Relaxed structures: Sc2In2Ga3N7

In Sc2In2Ga3N7, a fraction x of the Ga atoms was replaced by Al. Every composition used one cell of 14 atoms with 3 of these sites, and the atoms and the lattice relaxed.

Sc2In2Ga3N7 (Cm), unstable to distortion according to a learned potential, relaxed in PBEsol (VASP):
{"group": "Cm", "cell": {"a": 9.887, "b": 4.502, "c": 6.947, "beta": 98.41}, "sites": [["Ga", "2a", 0.0022, 0, 0.9931], ["Ga", "2a", 0.0619, 0.5, 0.7112], ["Ga", "2a", 0.3549, 0.5, 0.5765], ["In", "2a", 0.2173, 0.5, 0.145], ["In", "2a", 0.284, 0, 0.853], ["N", "2a", 0.0057, 0.5, 0.9885], ["N", "2a", 0.0575, 0, 0.7181], ["N", "2a", 0.1449, 0.5, 0.4504], ["N", "2a", 0.2084, 0, 0.1449], ["N", "2a", 0.2931, 0.5, 0.8472], ["N", "2a", 0.3617, 0, 0.5649], ["N", "2a", 0.4356, 0.5, 0.2846], ["Sc", "2a", 0.1423, 0, 0.438], ["Sc", "2a", 0.4306, 0, 0.2847]]}

Sc2In2Ga3N7 (Cm), unstable to distortion according to a learned potential, relaxed in r2SCAN (VASP):
{"group": "Cm", "cell": {"a": 9.925, "b": 4.514, "c": 6.974, "beta": 98.36}, "sites": [["Ga", "2a", 0.002, 0, 0.9916], ["Ga", "2a", 0.0613, 0.5, 0.7109], ["Ga", "2a", 0.355, 0.5, 0.5774], ["In", "2a", 0.2168, 0.5, 0.1439], ["In", "2a", 0.2843, 0, 0.8531], ["N", "2a", 0.0059, 0.5, 0.988], ["N", "2a", 0.0582, 0, 0.7183], ["N", "2a", 0.1454, 0.5, 0.4512], ["N", "2a", 0.208, 0, 0.1439], ["N", "2a", 0.2946, 0.5, 0.8481], ["N", "2a", 0.362, 0, 0.5662], ["N", "2a", 0.4345, 0.5, 0.2848], ["Sc", "2a", 0.1418, 0, 0.4377], ["Sc", "2a", 0.4301, 0, 0.2849]]}

Sc2In2AlGa2N7 (Cm), unstable to distortion according to a learned potential, relaxed in PBEsol (VASP):
{"group": "Cm", "cell": {"a": 9.884, "b": 4.467, "c": 6.923, "beta": 98.5}, "sites": [["Al", "2a", 0.0021, 0, 0.9942], ["Ga", "2a", 0.0588, 0.5, 0.7111], ["Ga", "2a", 0.3538, 0.5, 0.5818], ["In", "2a", 0.2174, 0.5, 0.1457], ["In", "2a", 0.2829, 0, 0.8533], ["N", "2a", 0.0062, 0.5, 0.9884], ["N", "2a", 0.0573, 0, 0.722], ["N", "2a", 0.1451, 0.5, 0.454], ["N", "2a", 0.2041, 0, 0.1419], ["N", "2a", 0.3023, 0.5, 0.8544], ["N", "2a", 0.3612, 0, 0.5628], ["N", "2a", 0.4392, 0.5, 0.2715], ["Sc", "2a", 0.1407, 0, 0.438], ["Sc", "2a", 0.4291, 0, 0.2808]]}

Sc2In2AlGa2N7 (Cm), unstable to distortion according to a learned potential, relaxed in r2SCAN (VASP):
{"group": "Cm", "cell": {"a": 9.922, "b": 4.478, "c": 6.951, "beta": 98.48}, "sites": [["Al", "2a", 0.002, 0, 0.9936], ["Ga", "2a", 0.0577, 0.5, 0.7108], ["Ga", "2a", 0.3534, 0.5, 0.5849], ["In", "2a", 0.2172, 0.5, 0.1446], ["In", "2a", 0.283, 0, 0.8536], ["N", "2a", 0.0065, 0.5, 0.9876], ["N", "2a", 0.0574, 0, 0.7224], ["N", "2a", 0.146, 0.5, 0.4549], ["N", "2a", 0.2039, 0, 0.1408], ["N", "2a", 0.3035, 0.5, 0.8555], ["N", "2a", 0.3614, 0, 0.5638], ["N", "2a", 0.4388, 0.5, 0.2692], ["Sc", "2a", 0.1402, 0, 0.4375], ["Sc", "2a", 0.4289, 0, 0.2806]]}

Sc2In2Al2GaN7 (Cm), unstable to distortion according to a learned potential, relaxed in PBEsol (VASP):
{"group": "Cm", "cell": {"a": 9.849, "b": 4.447, "c": 6.875, "beta": 98.27}, "sites": [["Al", "2a", 0.0013, 0, 0.9907], ["Al", "2a", 0.3566, 0.5, 0.578], ["Ga", "2a", 0.0589, 0.5, 0.7088], ["In", "2a", 0.2176, 0.5, 0.1437], ["In", "2a", 0.2811, 0, 0.8508], ["N", "2a", 0.0051, 0.5, 0.9899], ["N", "2a", 0.0542, 0, 0.7191], ["N", "2a", 0.1511, 0.5, 0.4572], ["N", "2a", 0.2015, 0, 0.1401], ["N", "2a", 0.3042, 0.5, 0.8505], ["N", "2a", 0.361, 0, 0.5625], ["N", "2a", 0.4352, 0.5, 0.2885], ["Sc", "2a", 0.1423, 0, 0.4381], ["Sc", "2a", 0.4301, 0, 0.2821]]}

Sc2In2Al2GaN7 (Cm), unstable to distortion according to a learned potential, relaxed in r2SCAN (VASP):
{"group": "Cm", "cell": {"a": 9.878, "b": 4.459, "c": 6.899, "beta": 98.29}, "sites": [["Al", "2a", 0.0016, 0, 0.9883], ["Al", "2a", 0.3565, 0.5, 0.5801], ["Ga", "2a", 0.0583, 0.5, 0.7082], ["In", "2a", 0.2173, 0.5, 0.1427], ["In", "2a", 0.2818, 0, 0.8511], ["N", "2a", 0.0054, 0.5, 0.9892], ["N", "2a", 0.0544, 0, 0.7192], ["N", "2a", 0.1518, 0.5, 0.4581], ["N", "2a", 0.2007, 0, 0.1386], ["N", "2a", 0.3056, 0.5, 0.851], ["N", "2a", 0.3612, 0, 0.5639], ["N", "2a", 0.4338, 0.5, 0.2889], ["Sc", "2a", 0.1417, 0, 0.4378], ["Sc", "2a", 0.4297, 0, 0.2826]]}

Sc2In2Al3N7 (Cm), unstable to distortion according to a learned potential, relaxed in HSE06 (VASP):
{"group": "Cm", "cell": {"a": 9.739, "b": 4.426, "c": 6.879, "beta": 98.54}, "sites": [["Al", "2a", 0.0006, 0, 0.9907], ["Al", "2a", 0.0627, 0.5, 0.7127], ["Al", "2a", 0.3561, 0.5, 0.5846], ["In", "2a", 0.2162, 0.5, 0.1461], ["In", "2a", 0.2824, 0, 0.8521], ["N", "2a", 0.0055, 0.5, 0.9836], ["N", "2a", 0.0533, 0, 0.7187], ["N", "2a", 0.1501, 0.5, 0.4606], ["N", "2a", 0.203, 0, 0.1404], ["N", "2a", 0.2929, 0.5, 0.8448], ["N", "2a", 0.3667, 0, 0.567], ["N", "2a", 0.4367, 0.5, 0.2774], ["Sc", "2a", 0.1432, 0, 0.439], ["Sc", "2a", 0.4306, 0, 0.2824]]}

Sc2In2Al3N7 (Cm), unstable to distortion according to a learned potential, relaxed in PBEsol (VASP):
{"group": "Cm", "cell": {"a": 9.746, "b": 4.427, "c": 6.875, "beta": 98.51}, "sites": [["Al", "2a", 0.0001, 0, 0.9913], ["Al", "2a", 0.0639, 0.5, 0.7127], ["Al", "2a", 0.3568, 0.5, 0.5807], ["In", "2a", 0.2162, 0.5, 0.1475], ["In", "2a", 0.2819, 0, 0.8516], ["N", "2a", 0.0052, 0.5, 0.9841], ["N", "2a", 0.0531, 0, 0.7186], ["N", "2a", 0.1496, 0.5, 0.4606], ["N", "2a", 0.2024, 0, 0.1411], ["N", "2a", 0.2924, 0.5, 0.8442], ["N", "2a", 0.3667, 0, 0.5657], ["N", "2a", 0.4371, 0.5, 0.2804], ["Sc", "2a", 0.1437, 0, 0.4392], ["Sc", "2a", 0.4307, 0, 0.2822]]}
